Relaxed structures: KTlPb2Br6

In KTlPb2Br6, one Pb atom in 6 (site 1 of 2) was replaced by Sb or Bi. All runs used one cell of 30 atoms, in which the atoms and the lattice relaxed.

KTlPb2Br6 (R3), relaxed in r2SCAN:
{"group": "R3", "cell": {"a": 8.093, "c": 20.405}, "sites": [["Br", "9b", 0.0186, 0.6136, 0.5479], ["Br", "9b", 0.021, 0.3984, 0.0488], ["K", "3a", 0, 0, 0.0006], ["Pb", "3a", 0, 0, 0.2893], ["Pb", "3a", 0, 0, 0.789], ["Tl", "3a", 0, 0, 0.5009]]}

Sb substituting for Pb (site 1 of 2) in KTlPb2Br6 (R3), 1 in 6, spin-polarized, relaxed in r2SCAN:
30
Lattice="-8.0047 0 0 4.0024 6.9323 0 0 0 -20.819" pbc="T T T"
Pb -4.002 2.311 -19.915
Br -2.315 0.356 -18.371
Br -6.539 1.827 -18.371
Br -3.153 4.75 -18.371
Tl 0 4.622 -17.336
Pb 0 0 -16.467
Br -0.906 2.434 -14.906
Br 2.348 4.931 -14.906
Br -1.442 6.5 -14.906
K -4.002 2.311 -13.851
Pb 0 4.622 -13.006
Br -3.177 0.112 -11.421
Br -6.319 2.695 -11.421
Br -2.511 4.125 -11.421
Tl 0 0 -10.472
Pb -4.002 2.311 -9.508
Br -5.726 0.346 -7.957
Br -1.439 1.801 -7.957
Br -4.842 4.786 -7.957
K 0 4.622 -6.848
Sb 0 0 -6.104
Br 0.717 2.305 -4.41
Br -2.364 5.159 -4.41
Br 1.647 6.4 -4.41
Tl -4.002 2.311 -3.413
Pb 0 4.622 -2.593
Br -4.869 0.126 -1.011
Br -1.677 2.653 -1.011
Br -5.462 4.154 -1.011
K 0 0 -0.017

Sb substituting for Pb (site 1 of 2) in KTlPb2Br6 (R3), 1 in 6, spin-polarized, relaxed in PBEsol:
30
Lattice="-7.8788 0 0 3.9394 6.8233 0 0 0 -20.7813" pbc="T T T"
Pb -3.939 2.274 -19.884
Br -2.29 0.323 -18.356
Br -6.454 1.821 -18.356
Br -3.074 4.679 -18.356
Tl 0 4.549 -17.237
Pb 0 0 -16.462
Br -0.879 2.398 -14.886
Br 2.302 4.864 -14.886
Br -1.424 6.385 -14.886
K -3.939 2.274 -13.814
Pb 0 4.549 -12.983
Br -3.091 0.112 -11.402
Br -6.236 2.621 -11.402
Br -2.491 4.09 -11.402
Tl 0 0 -10.359
Pb -3.939 2.274 -9.516
Br -5.653 0.384 -7.899
Br -1.446 1.736 -7.899
Br -4.72 4.703 -7.899
K 0 4.549 -6.856
Sb 0 0 -6.094
Br 0.719 2.253 -4.447
Br -2.348 5.074 -4.447
Br 1.628 6.32 -4.447
Tl -3.939 2.274 -3.335
Pb 0 4.549 -2.639
Br -4.765 0.115 -1.026
Br -1.656 2.639 -1.026
Br -5.396 4.069 -1.026
K 0 0 -0.008

Bi substituting for Pb (site 1 of 2) in KTlPb2Br6 (R3), 1 in 6, spin-polarized, relaxed in r2SCAN:
30
Lattice="-8.0176 0 0 4.0088 6.9434 0 0 0 -20.8863" pbc="T T T"
K 0 0 -20.864
Pb -4.009 2.314 -19.959
Br -2.319 0.364 -18.41
Br -6.543 1.826 -18.41
Br -3.165 4.753 -18.41
Tl 0 4.629 -17.392
Pb 0 0 -16.51
Br -0.902 2.443 -14.96
Br 2.344 4.941 -14.96
Br -1.442 6.503 -14.96
K -4.009 2.314 -13.931
Pb 0 4.629 -13.058
Br -3.172 0.123 -11.494
Br -6.325 2.686 -11.494
Br -2.529 4.135 -11.494
Tl 0 0 -10.538
Pb -4.009 2.314 -9.584
Br -5.709 0.307 -8.036
Br -1.42 1.845 -8.036
Br -4.897 4.791 -8.036
K 0 4.629 -6.844
Bi 0 0 -6.135
Br 0.745 2.336 -4.404
Br -2.359 5.13 -4.404
Br 1.613 6.421 -4.404
Tl -4.009 2.314 -3.37
Pb 0 4.629 -2.564
Br -4.881 0.123 -0.98
Br -1.675 2.655 -0.98
Br -5.471 4.166 -0.98

Bi substituting for Pb (site 1 of 2) in KTlPb2Br6 (R3), 1 in 6, spin-polarized, relaxed in PBEsol:
30
Lattice="-7.8939 0 0 3.9469 6.8363 0 0 0 -20.8523" pbc="T T T"
K 0 0 -20.824
Pb -3.947 2.279 -19.932
Br -2.295 0.332 -18.399
Br -6.459 1.822 -18.399
Br -3.087 4.683 -18.399
Tl 0 4.558 -17.292
Pb 0 0 -16.51
Br -0.874 2.405 -14.942
Br 2.301 4.877 -14.942
Br -1.427 6.39 -14.942
K -3.947 2.279 -13.894
Pb 0 4.558 -13.037
Br -3.088 0.121 -11.475
Br -6.245 2.614 -11.475
Br -2.508 4.101 -11.475
Tl 0 0 -10.426
Pb -3.947 2.279 -9.592
Br -5.633 0.347 -7.979
Br -1.43 1.784 -7.979
Br -4.777 4.705 -7.979
K 0 4.558 -6.855
Bi 0 0 -6.122
Br 0.755 2.287 -4.44
Br -2.344 5.039 -4.44
Br 1.589 6.346 -4.44
Tl -3.947 2.279 -3.295
Pb 0 4.558 -2.607
Br -4.78 0.113 -0.998
Br -1.654 2.64 -0.998
Br -5.406 4.084 -0.998
